Relaxed structures: Ba6Au3Sb2As

The As and Sb atoms of Ba6Au3Sb2As were arranged in different patterns on the sites that they share. All patterns used one cell of 24 atoms with 6 of these sites, and the atoms and the lattice relaxed.

Ba6Au3Sb2As (C2/m), Immm order, relaxed in HSE06:
{"group": "C2/m", "cell": {"a": 10.016, "b": 17.339, "c": 5.776, "beta": 125.2}, "sites": [["As", "2d", 0, 0.5, 0.5], ["Au", "2a", 0, 0, 0], ["Au", "4g", 0, 0.3286, 0], ["Ba", "4i", 0.2389, 0.5, 0.239], ["Ba", "8j", 0.2438, 0.3381, 0.7439], ["Sb", "4h", 0, 0.1664, 0.5]]}

Ba6Au3Sb2As (C2/m), Immm order, relaxed in PBEsol:
{"group": "C2/m", "cell": {"a": 9.811, "b": 16.992, "c": 5.652, "beta": 125.16}, "sites": [["As", "2d", 0, 0.5, 0.5], ["Au", "2a", 0, 0, 0], ["Au", "4g", 0, 0.3265, 0], ["Ba", "4i", 0.2377, 0.5, 0.2378], ["Ba", "8j", 0.2429, 0.3384, 0.743], ["Sb", "4h", 0, 0.1663, 0.5]]}

Ba6Au3Sb2As (C2/m), Immm order, relaxed in r2SCAN:
{"group": "C2/m", "cell": {"a": 10.005, "b": 17.315, "c": 5.769, "beta": 125.2}, "sites": [["As", "2d", 0, 0.5, 0.5], ["Au", "2a", 0, 0, 0], ["Au", "4g", 0, 0.3291, 0], ["Ba", "4i", 0.2386, 0.5, 0.2386], ["Ba", "8j", 0.2437, 0.3382, 0.7437], ["Sb", "4h", 0, 0.1664, 0.5]]}

Ba6Au3Sb2As (C2/c), relaxed in PBEsol:
{"group": "C2/c", "cell": {"a": 9.804, "b": 17.026, "c": 9.783, "beta": 109.39}, "sites": [["As", "4e", 0, 0.4179, 0.75], ["Au", "4c", 0.25, 0.25, 0], ["Au", "8f", 0.2411, 0.0869, 0.5056], ["Ba", "8f", 0.1179, 0.421, 0.1181], ["Ba", "8f", 0.1217, 0.2549, 0.6283], ["Ba", "8f", 0.1357, 0.0828, 0.1298], ["Sb", "4e", 0, 0.084, 0.75], ["Sb", "4e", 0, 0.2507, 0.25]]}

Ba6Au3Sb2As (C2/c), relaxed in r2SCAN:
{"group": "C2/c", "cell": {"a": 9.996, "b": 17.336, "c": 9.993, "beta": 109.41}, "sites": [["As", "4e", 0, 0.4174, 0.75], ["Au", "4c", 0.25, 0.25, 0], ["Au", "8f", 0.2449, 0.0855, 0.5034], ["Ba", "8f", 0.1182, 0.4208, 0.1192], ["Ba", "8f", 0.1217, 0.2543, 0.6277], ["Ba", "8f", 0.1355, 0.0828, 0.1288], ["Sb", "4e", 0, 0.0836, 0.75], ["Sb", "4e", 0, 0.2503, 0.25]]}

Ba6Au3Sb2As (C2/m), C2/m order, relaxed in PBEsol:
{"group": "C2/m", "cell": {"a": 9.808, "b": 17.006, "c": 9.81, "beta": 109.46}, "sites": [["As", "4g", 0, 0.3336, 0], ["Au", "4i", 0.2431, 0, 0.7493], ["Au", "8j", 0.2489, 0.164, 0.2558], ["Ba", "4i", 0.1192, 0.5, 0.8822], ["Ba", "4i", 0.1251, 0, 0.3748], ["Ba", "8j", 0.1206, 0.3332, 0.3625], ["Ba", "8j", 0.1317, 0.171, 0.8834], ["Sb", "2a", 0, 0, 0], ["Sb", "2d", 0, 0.5, 0.5], ["Sb", "4h", 0, 0.1676, 0.5]]}

Ba6Au3Sb2As (C2/m), C2/m order, relaxed in r2SCAN:
{"group": "C2/m", "cell": {"a": 10.0, "b": 17.329, "c": 10.007, "beta": 109.45}, "sites": [["As", "4g", 0, 0.3335, 0], ["Au", "4i", 0.2459, 0, 0.7504], ["Au", "8j", 0.2489, 0.1649, 0.2524], ["Ba", "4i", 0.1195, 0.5, 0.8823], ["Ba", "4i", 0.1253, 0, 0.3739], ["Ba", "8j", 0.1205, 0.3329, 0.3627], ["Ba", "8j", 0.1316, 0.1706, 0.8832], ["Sb", "2a", 0, 0, 0], ["Sb", "2d", 0, 0.5, 0.5], ["Sb", "4h", 0, 0.1673, 0.5]]}
